Relaxed structures: ZrTaVSi6

A uniaxial stress strained ZrTaVSi6 along [010]. Positive strain is tensile. Indices refer to the conventional cell of the ordered crystal (P2). The atoms and the rest of the lattice relaxed, so that the only stress is the imposed one.

ZrTaVSi6 (P2), -0.75% uniaxial strain along [010], relaxed in r2SCAN (VASP):
{"group": "P2", "cell": {"a": 4.753, "b": 6.53, "c": 4.804, "beta": 119.29}, "sites": [["Si", "2e", 0.1548, 0.6628, 0.3179], ["Si", "2e", 0.1623, 0.9931, 0.8492], ["Si", "2e", 0.3233, 0.3443, 0.1522], ["Ta", "1b", 0, 0.3308, 0.5], ["V", "1c", 0.5, 0.6667, 0], ["Zr", "1d", 0.5, 0.0023, 0.5]]}

ZrTaVSi6 (P2), -0.75% uniaxial strain along [010], relaxed in PBE (GPAW):
{"group": "P2", "cell": {"a": 4.78, "b": 6.576, "c": 4.825, "beta": 119.36}, "sites": [["Si", "2e", 0.1574, 0.6632, 0.3207], ["Si", "2e", 0.1627, 0.9932, 0.8477], ["Si", "2e", 0.3246, 0.3436, 0.154], ["Ta", "1b", 0, 0.3308, 0.5], ["V", "1c", 0.5, 0.6667, 0], ["Zr", "1d", 0.5, 0.0025, 0.5]]}

ZrTaVSi6 (P2), +0.75% uniaxial strain along [010], relaxed in r2SCAN (VASP):
{"group": "P2", "cell": {"a": 4.745, "b": 6.629, "c": 4.789, "beta": 119.31}, "sites": [["Si", "2e", 0.156, 0.6627, 0.3192], ["Si", "2e", 0.1618, 0.993, 0.848], ["Si", "2e", 0.3241, 0.3443, 0.1537], ["Ta", "1b", 0, 0.3313, 0.5], ["V", "1c", 0.5, 0.6664, 0], ["Zr", "1d", 0.5, 0.0022, 0.5]]}

ZrTaVSi6 (P2), +0.75% uniaxial strain along [010], relaxed in PBE (GPAW):
{"group": "P2", "cell": {"a": 4.771, "b": 6.675, "c": 4.811, "beta": 119.38}, "sites": [["Si", "2e", 0.1583, 0.6632, 0.3216], ["Si", "2e", 0.1622, 0.9932, 0.8465], ["Si", "2e", 0.3252, 0.3435, 0.1553], ["Ta", "1b", 0, 0.3312, 0.5], ["V", "1c", 0.5, 0.6665, 0], ["Zr", "1d", 0.5, 0.0024, 0.5]]}

ZrTaVSi6 (P2), +1.5% uniaxial strain along [010], relaxed in r2SCAN (VASP):
{"group": "P2", "cell": {"a": 4.741, "b": 6.678, "c": 4.783, "beta": 119.32}, "sites": [["Si", "2e", 0.1566, 0.6627, 0.3197], ["Si", "2e", 0.1615, 0.993, 0.8474], ["Si", "2e", 0.3244, 0.3443, 0.1544], ["Ta", "1b", 0, 0.3315, 0.5], ["V", "1c", 0.5, 0.6663, 0], ["Zr", "1d", 0.5, 0.0022, 0.5]]}

ZrTaVSi6 (P2), +1.5% uniaxial strain along [010], relaxed in PBE (GPAW):
{"group": "P2", "cell": {"a": 4.767, "b": 6.725, "c": 4.805, "beta": 119.38}, "sites": [["Si", "2e", 0.1587, 0.6632, 0.3219], ["Si", "2e", 0.162, 0.9932, 0.8459], ["Si", "2e", 0.3255, 0.3435, 0.156], ["Ta", "1b", 0, 0.3315, 0.5], ["V", "1c", 0.5, 0.6664, 0], ["Zr", "1d", 0.5, 0.0023, 0.5]]}

ZrTaVSi6 (P2), +1.5% uniaxial strain along [010], other dimensions held, relaxed in r2SCAN (VASP):
{"group": "P2", "cell": {"a": 4.749, "b": 6.678, "c": 4.796, "beta": 119.31}, "sites": [["Si", "2e", 0.1563, 0.6626, 0.3194], ["Si", "2e", 0.1616, 0.9931, 0.8477], ["Si", "2e", 0.3243, 0.3444, 0.1543], ["Ta", "1b", 0, 0.3314, 0.5], ["V", "1c", 0.5, 0.6663, 0], ["Zr", "1d", 0.5, 0.0022, 0.5]]}

ZrTaVSi6 (P2), +1.5% uniaxial strain along [010], other dimensions held, relaxed in PBE (GPAW):
{"group": "P2", "cell": {"a": 4.776, "b": 6.725, "c": 4.817, "beta": 119.37}, "sites": [["Si", "2e", 0.1585, 0.6631, 0.3217], ["Si", "2e", 0.1621, 0.9933, 0.8462], ["Si", "2e", 0.3254, 0.3435, 0.1558], ["Ta", "1b", 0, 0.3314, 0.5], ["V", "1c", 0.5, 0.6664, 0], ["Zr", "1d", 0.5, 0.0023, 0.5]]}
